Relaxed structures: PbS

Films of PbS were cut with (001) or (110) faces. Each has the bulk's composition, and bare surfaces. The in-plane lattice was held at the bulk's, and all atoms relaxed.

The (001) surface of PbS (Fm-3m), 8.9 Å film, relaxed in PBEsol (VASP):
6
Lattice="4.1739 0 0 0 4.1739 0 0 0 18.9065" pbc="T T F"
S 0 0 6.586
Pb 2.087 2.087 6.613
Pb 0 0 9.453
S 2.087 2.087 9.453
S 0 0 12.321
Pb 2.087 2.087 12.294
